Relaxed structures: C6H6In2F2O4

In C6H6In2F2O4 at 1 GPa, every O atom was replaced by S or Se. Each began in the structure of C6H6In2F2O4, and the atoms and the lattice relaxed at 1 GPa within its symmetry.

C6H6In2F2O4 (P-1), at 1 GPa, relaxed in HSE06+D3 (VASP):
{"group": "P-1", "cell": {"a": 5.204, "b": 5.209, "c": 8.056, "alpha": 99.84, "beta": 91.92, "gamma": 101.35}, "sites": [["C", "2i", 0.2936, 0.6217, 0.9631], ["C", "2i", 0.3488, 0.4038, 0.8576], ["C", "2i", 0.4489, 0.7224, 0.1131], ["F", "2i", 0.189, 0.3056, 0.7133], ["H", "2i", 0.1297, 0.7043, 0.9257], ["H", "2i", 0.137, 0.7755, 0.5758], ["H", "2i", 0.2096, 0.4358, 0.3916], ["In", "2i", 0.3669, 0.006, 0.3174], ["O", "2i", 0.1225, 0.262, 0.3278], ["O", "2i", 0.3063, 0.7838, 0.518]]}

C6H6In2F2O4 (P-1), at 1 GPa, relaxed in r2SCAN+D3(BJ)-ATM+SOC (our DFT code):
{"group": "P-1", "cell": {"a": 5.191, "b": 5.217, "c": 7.86, "alpha": 98.41, "beta": 91.65, "gamma": 102.09}, "sites": [["C", "2i", 0.2929, 0.6188, 0.9584], ["C", "2i", 0.3458, 0.3979, 0.8569], ["C", "2i", 0.4514, 0.7254, 0.1091], ["F", "2i", 0.1836, 0.294, 0.7119], ["H", "2i", 0.128, 0.6982, 0.918], ["H", "2i", 0.1351, 0.7708, 0.5763], ["H", "2i", 0.2152, 0.4372, 0.3885], ["In", "2i", 0.37, 0.0115, 0.3122], ["O", "2i", 0.1257, 0.2664, 0.3228], ["O", "2i", 0.3061, 0.7793, 0.5177]]}

C6H6In2F2S4 (P-1), at 1 GPa, relaxed in HSE06+D3 (VASP):
{"group": "P-1", "cell": {"a": 6.217, "b": 6.305, "c": 8.157, "alpha": 102.43, "beta": 99.84, "gamma": 106.28}, "sites": [["C", "2i", 0.3201, 0.5691, 0.9277], ["C", "2i", 0.3838, 0.3965, 0.8348], ["C", "2i", 0.4404, 0.6788, 0.0997], ["F", "2i", 0.2669, 0.2953, 0.6655], ["H", "2i", 0.1286, 0.8447, 0.5733], ["H", "2i", 0.1789, 0.6162, 0.8655], ["H", "2i", 0.2196, 0.3221, 0.3416], ["In", "2i", 0.3648, 0.9384, 0.2747], ["S", "2i", 0.1011, 0.1387, 0.2059], ["S", "2i", 0.2812, 0.7492, 0.5178]]}

C6H6In2F2S4 (P-1), at 1 GPa, relaxed in rVV10 (our DFT code):
{"group": "P-1", "cell": {"a": 6.184, "b": 6.324, "c": 8.038, "alpha": 101.22, "beta": 101.39, "gamma": 107.93}, "sites": [["C", "2i", 0.3135, 0.5578, 0.9142], ["C", "2i", 0.385, 0.3879, 0.8298], ["C", "2i", 0.4332, 0.6764, 0.0915], ["F", "2i", 0.2693, 0.2779, 0.6531], ["H", "2i", 0.1224, 0.8296, 0.573], ["H", "2i", 0.1681, 0.5961, 0.8418], ["H", "2i", 0.2215, 0.329, 0.3409], ["In", "2i", 0.3528, 0.9359, 0.2638], ["S", "2i", 0.0871, 0.1446, 0.2004], ["S", "2i", 0.2765, 0.7376, 0.5159]]}

C6H6In2F2S4 (P-1), at 1 GPa, relaxed in r2SCAN+D3(BJ) (our DFT code):
{"group": "P-1", "cell": {"a": 6.152, "b": 6.301, "c": 7.983, "alpha": 101.43, "beta": 101.18, "gamma": 107.85}, "sites": [["C", "2i", 0.3151, 0.5591, 0.9145], ["C", "2i", 0.3859, 0.3889, 0.8295], ["C", "2i", 0.4336, 0.6772, 0.0923], ["F", "2i", 0.2722, 0.2806, 0.6543], ["H", "2i", 0.1229, 0.8338, 0.5719], ["H", "2i", 0.1707, 0.5977, 0.8419], ["H", "2i", 0.2255, 0.324, 0.345], ["In", "2i", 0.3561, 0.9356, 0.2657], ["S", "2i", 0.0927, 0.142, 0.2037], ["S", "2i", 0.2772, 0.742, 0.516]]}

C6H6In2F2S4 (P-1), at 1 GPa, relaxed in r2SCAN+D3(BJ)-ATM+SOC (our DFT code):
{"group": "P-1", "cell": {"a": 6.166, "b": 6.31, "c": 8.009, "alpha": 101.61, "beta": 100.92, "gamma": 107.64}, "sites": [["C", "2i", 0.3159, 0.5603, 0.9164], ["C", "2i", 0.3858, 0.3898, 0.8303], ["C", "2i", 0.4345, 0.6773, 0.0933], ["F", "2i", 0.2719, 0.2824, 0.656], ["H", "2i", 0.1239, 0.8353, 0.5728], ["H", "2i", 0.1722, 0.5999, 0.8452], ["H", "2i", 0.2252, 0.3232, 0.345], ["In", "2i", 0.3574, 0.9357, 0.2671], ["S", "2i", 0.0942, 0.1413, 0.2045], ["S", "2i", 0.278, 0.743, 0.5166]]}

C6H6In2F2Se4 (P-1), at 1 GPa, relaxed in HSE06+D3 (VASP):
{"group": "P-1", "cell": {"a": 6.399, "b": 6.51, "c": 8.49, "alpha": 103.65, "beta": 99.46, "gamma": 106.9}, "sites": [["C", "2i", 0.3297, 0.5715, 0.9326], ["C", "2i", 0.3909, 0.4054, 0.8382], ["C", "2i", 0.4425, 0.6717, 0.1011], ["F", "2i", 0.2818, 0.3132, 0.6725], ["H", "2i", 0.1122, 0.8607, 0.5684], ["H", "2i", 0.1964, 0.6211, 0.8739], ["H", "2i", 0.2397, 0.3212, 0.3484], ["In", "2i", 0.3716, 0.9252, 0.275], ["Se", "2i", 0.1065, 0.1281, 0.2011], ["Se", "2i", 0.2676, 0.7443, 0.5177]]}

C6H6In2F2Se4 (P-1), at 1 GPa, relaxed in rVV10 (our DFT code):
{"group": "P-1", "cell": {"a": 6.388, "b": 6.499, "c": 8.354, "alpha": 101.82, "beta": 100.3, "gamma": 108.01}, "sites": [["C", "2i", 0.3221, 0.5618, 0.924], ["C", "2i", 0.388, 0.3963, 0.8362], ["C", "2i", 0.4385, 0.6712, 0.0946], ["F", "2i", 0.2756, 0.2946, 0.6664], ["H", "2i", 0.1085, 0.8447, 0.5745], ["H", "2i", 0.1832, 0.6035, 0.8592], ["H", "2i", 0.2461, 0.3329, 0.3432], ["In", "2i", 0.3644, 0.9248, 0.2673], ["Se", "2i", 0.0952, 0.1367, 0.1969], ["Se", "2i", 0.2664, 0.7312, 0.52]]}

C6H6In2F2Se4 (P-1), at 1 GPa, relaxed in r2SCAN+D3(BJ) (our DFT code):
{"group": "P-1", "cell": {"a": 6.371, "b": 6.487, "c": 8.306, "alpha": 102.43, "beta": 100.18, "gamma": 108.01}, "sites": [["C", "2i", 0.3248, 0.5632, 0.9236], ["C", "2i", 0.3903, 0.3977, 0.8349], ["C", "2i", 0.4387, 0.6715, 0.0957], ["F", "2i", 0.2815, 0.2981, 0.6657], ["H", "2i", 0.1102, 0.8502, 0.5704], ["H", "2i", 0.1882, 0.6057, 0.8581], ["H", "2i", 0.2468, 0.3231, 0.3521], ["In", "2i", 0.3669, 0.9242, 0.2689], ["Se", "2i", 0.1022, 0.1331, 0.2017], ["Se", "2i", 0.2667, 0.7372, 0.5186]]}

C6H6In2F2Se4 (P-1), at 1 GPa, relaxed in r2SCAN+D3(BJ)-ATM+SOC (our DFT code):
{"group": "P-1", "cell": {"a": 6.384, "b": 6.499, "c": 8.342, "alpha": 102.67, "beta": 100.03, "gamma": 107.88}, "sites": [["C", "2i", 0.3259, 0.5644, 0.925], ["C", "2i", 0.3907, 0.399, 0.8354], ["C", "2i", 0.4393, 0.6713, 0.0965], ["F", "2i", 0.2822, 0.3005, 0.6668], ["H", "2i", 0.1109, 0.852, 0.57], ["H", "2i", 0.1901, 0.6079, 0.8606], ["H", "2i", 0.246, 0.3216, 0.3525], ["In", "2i", 0.3677, 0.9238, 0.27], ["Se", "2i", 0.1032, 0.1318, 0.2022], ["Se", "2i", 0.267, 0.7381, 0.5186]]}
